Relaxed structures: MgZnO2

One point defect at a time was put into strained MgZnO2: O interstitial; H interstitial. The perfect cell has 32 atoms. Its lattice was held, and the atoms relaxed.

A neutral H interstitial in MgZnO2 (Amm2), under -0.5% of biaxial strain in the (10-10) plane, 32-atom cell, relaxed in PBEsol (VASP):
33
Lattice="0 4.2597 -6.0559 0 4.2597 6.0559 6.9154 4.2597 0" pbc="T T T"
Mg 3.448 6.339 -4.055
O 0.311 4.195 -3.869
H 1.18 4.195 -3.361
Zn 3.387 4.195 -2.065
O 3.383 6.317 -2.059
Zn 3.383 8.455 -2.081
O 6.806 6.357 -2.036
O 6.806 10.553 -2.036
Zn 6.729 8.455 -1.796
Mg 1.647 2.077 -1.066
O 5.094 4.195 -1.05
Mg 1.647 6.314 -1.066
O 1.634 8.455 -1.146
O 1.653 4.195 -1.043
Mg 5.087 6.302 -1.006
Mg 5.087 10.607 -1.006
O 5.007 8.455 -0.914
Zn 1.907 8.455 0.757
O 1.731 2.039 0.944
Zn 5.074 4.195 0.936
O 1.731 6.351 0.944
Zn 1.715 4.195 0.951
O 5.222 6.219 1.019
Zn 5.201 8.455 1.046
O 5.222 10.69 1.019
Mg 0.027 2.078 2.016
O 0.003 4.195 2.001
O 3.399 4.195 1.996
Mg 0.027 6.312 2.016
Mg 3.448 6.311 2.001
O 3.469 8.455 1.982
O 3.383 6.333 3.997
Zn 6.796 8.455 3.998
